Relaxed structures: In2Ga2P3F3

In In2Ga2P3F3, every P atom was replaced by N, As, Sb or Bi. Each began in the structure of In2Ga2P3F3, and the atoms and the lattice relaxed within its symmetry.

In2Ga2As3F3 (R3), held on the lattice of In2Ga2P3F3, relaxed in LDA:
{"group": "R3", "cell": {"a": 6.407, "c": 16.667}, "sites": [["As", "9b", 0.0453, 0.3596, 0.7415], ["F", "9b", 0.0009, 0.5812, 0.9118], ["Ga", "3a", 0, 0, 0.4153], ["Ga", "3a", 0, 0, 0.8043], ["In", "3a", 0, 0, 0.1849], ["In", "3a", 0, 0, 0.6356]]}
